Relaxed structures: Ta3N5

In Ta3N5, every N atom was replaced by P or As. Each began in the structure of Ta3N5, and the atoms and the lattice relaxed within its symmetry.

Ta3N5 (Cmcm), relaxed in PBEsol (our DFT code):
{"group": "Cmcm", "cell": {"a": 3.878, "b": 10.215, "c": 10.237}, "sites": [["N", "4c", 0, 0.2358, 0.25], ["N", "8f", 0, 0.047, 0.6199], ["N", "8f", 0, 0.3087, 0.5733], ["Ta", "4c", 0, 0.1988, 0.75], ["Ta", "8f", 0, 0.1337, 0.0593]]}

Ta3N5 (Cmcm), relaxed in MS-B86bl (VASP):
{"group": "Cmcm", "cell": {"a": 3.893, "b": 10.283, "c": 10.312}, "sites": [["N", "4c", 0, 0.2366, 0.25], ["N", "8f", 0, 0.0469, 0.6195], ["N", "8f", 0, 0.309, 0.574], ["Ta", "4c", 0, 0.1989, 0.75], ["Ta", "8f", 0, 0.1329, 0.059]]}

Ta3N5 (Cmcm), relaxed in HSE03+SOC (our DFT code):
{"group": "Cmcm", "cell": {"a": 3.868, "b": 10.242, "c": 10.274}, "sites": [["N", "4c", 0, 0.237, 0.25], ["N", "8f", 0, 0.0469, 0.6185], ["N", "8f", 0, 0.3073, 0.5742], ["Ta", "4c", 0, 0.1964, 0.75], ["Ta", "8f", 0, 0.1337, 0.0597]]}

Ta3N5 (Cmcm), relaxed in optB88-vdW (CP2K):
{"group": "Cmcm", "cell": {"a": 3.875, "b": 10.268, "c": 10.294}, "sites": [["N", "4c", 0, 0.2371, 0.25], ["N", "8f", 0, 0.047, 0.6188], ["N", "8f", 0, 0.308, 0.5739], ["Ta", "4c", 0, 0.1964, 0.75], ["Ta", "8f", 0, 0.1334, 0.0602]]}

Ta3P5 (Cmcm), relaxed in HSE03+SOC (our DFT code):
{"group": "Cmcm", "cell": {"a": 4.918, "b": 10.635, "c": 10.689}, "sites": [["P", "4c", 0, 0.2674, 0.25], ["P", "8f", 0, 0.036, 0.6507], ["P", "8f", 0, 0.3912, 0.5474], ["Ta", "4c", 0, 0.251, 0.75], ["Ta", "8f", 0, 0.1706, 0.0441]]}

Ta3P5 (Cmcm), relaxed in HSE06 (our DFT code):
{"group": "Cmcm", "cell": {"a": 4.916, "b": 10.596, "c": 10.688}, "sites": [["P", "4c", 0, 0.2673, 0.25], ["P", "8f", 0, 0.0361, 0.6509], ["P", "8f", 0, 0.3923, 0.547], ["Ta", "4c", 0, 0.2517, 0.75], ["Ta", "8f", 0, 0.1706, 0.0441]]}

Ta3As5 (Cmcm), relaxed in MS-B86bl (VASP):
{"group": "Cmcm", "cell": {"a": 5.074, "b": 11.07, "c": 10.587}, "sites": [["As", "4c", 0, 0.3641, 0.25], ["As", "8f", 0, 0.0296, 0.6165], ["As", "8f", 0, 0.3843, 0.576], ["Ta", "4c", 0, 0.2189, 0.75], ["Ta", "8f", 0, 0.1955, 0.0759]]}

Ta3As5 (Cmcm), relaxed in r2SCAN (VASP) (doubtful: this method may have relaxed the cell to another structure than the given one):
{"group": "Cmcm", "cell": {"a": 5.118, "b": 11.988, "c": 11.196}, "sites": [["As", "4c", 0, 0.3048, 0.25], ["As", "8f", 0, 0.0316, 0.6175], ["As", "8f", 0, 0.3515, 0.5761], ["Ta", "4c", 0, 0.2039, 0.75], ["Ta", "8f", 0, 0.178, 0.062]]}

Ta3As5 (Cmcm), relaxed in HSE06 (our DFT code) (doubtful: this method may have relaxed the cell to another structure than the given one):
{"group": "Cmcm", "cell": {"a": 5.082, "b": 11.888, "c": 10.995}, "sites": [["As", "4c", 0, 0.3166, 0.25], ["As", "8f", 0, 0.0311, 0.6165], ["As", "8f", 0, 0.3556, 0.5756], ["Ta", "4c", 0, 0.2062, 0.75], ["Ta", "8f", 0, 0.1807, 0.0653]]}

Ta3As5 (Cmcm), relaxed in optB88-vdW (CP2K) (doubtful: this method may have relaxed the cell to another structure than the given one):
{"group": "Cmcm", "cell": {"a": 5.141, "b": 11.899, "c": 11.254}, "sites": [["As", "4c", 0, 0.3082, 0.25], ["As", "8f", 0, 0.0329, 0.6198], ["As", "8f", 0, 0.3601, 0.5743], ["Ta", "4c", 0, 0.2121, 0.75], ["Ta", "8f", 0, 0.1802, 0.0606]]}
